Computed properties of CsCuTe (P-6m2)

This crystal was derived from KCuTe (P-6m2) by replacing K by Cs.

VASP relaxed the cell in r2SCAN, with PBE PAW potentials (Cu, Te, Cs_sv), a 500 eV cutoff, Gaussian smearing of 0.02 eV. That geometry also served for G0W0@PBEsol (VASP).

Computing times, on virtual CPUs of a shared Intel Xeon server
Method | k-points | One run
r2SCAN (VASP) | 7×7×5 | not given
SCAN (GPAW) | 7×7×5 | 89 s on 2 CPUs
TASK (GPAW) | 7×7×5 | 56 s on 2 CPUs
CAM-B3LYP (VASP) | 4×4×3 | not given
HSE06 (VASP) | 4×4×3 | not given
G0W0@PBEsol (VASP) | 5×5×4 | not given
evGW0@r2SCAN (VASP) | 3×3×2 | not given
One run is the wall time to compute the 3-atom cell from scratch, at fixed geometry with those k-points, plus any analysis of its bands, orbitals and charges, which differs between methods.

The G0W0@PBEsol gap is rough, as its basis and k-mesh aren't fully converged. Spin-orbit coupling is left out of the properties listed below, though the crystal holds Te. For the thermal conductivity, force constants were fitted to randomly displaced supercells, with k-meshes of their own, for the phonons' Boltzmann equation with three-phonon, four-phonon and isotope scattering. The crystal is perfect, ordered and at its 0 K volume, and conduction and scattering by electrons are left out. With r2SCAN or PBEsol, half of about 90 measured crystals came within a fifth and nine in ten within a factor of 2, not counting the softest and most anharmonic, for which no value is given. Where no program gave Born charges under r2SCAN, PBEsol's were used, which in eleven tests changed a value by up to 4%.

The crystal is hexagonal (P-6m2). Its primitive cell in fractional coordinates:
a, b, c = 4.485, 4.485, 5.799 Å; α, β, γ = 90°, 90°, 120°
Cs 0 0 0
Cu 0.3333 0.6667 0.5
Te 0.6667 0.3333 0.5

Property | Method and value
Band gap (eV) | r2SCAN gives 0.92, G0W0@PBEsol gives 1.30
Formation energy (eV/atom) | r2SCAN gives −0.703
Volume per atom (Å³) | r2SCAN gives 33.67
Mean lattice thermal conductivity at 300 K (W/(m K)) | r2SCAN gives 2.24

In r2SCAN the gap is indirect; the valence edge is mainly Cu d and Te p; the conduction edge is mainly Te s, Cu s and Cu d. The self-consistent evGW0@r2SCAN in the program VASP gives a band gap of 1.35 eV. CAM-B3LYP typically makes a semiconductor's gap 2.5 eV too wide. The hybrid CAM-B3LYP in the program VASP disagrees on the band gap, giving 4.04 eV. All-electron LDA in the program Elk disagrees on the band gap, giving 0.39 eV.

At 0 K, r2SCAN finds no imaginary vibration at the zone centre.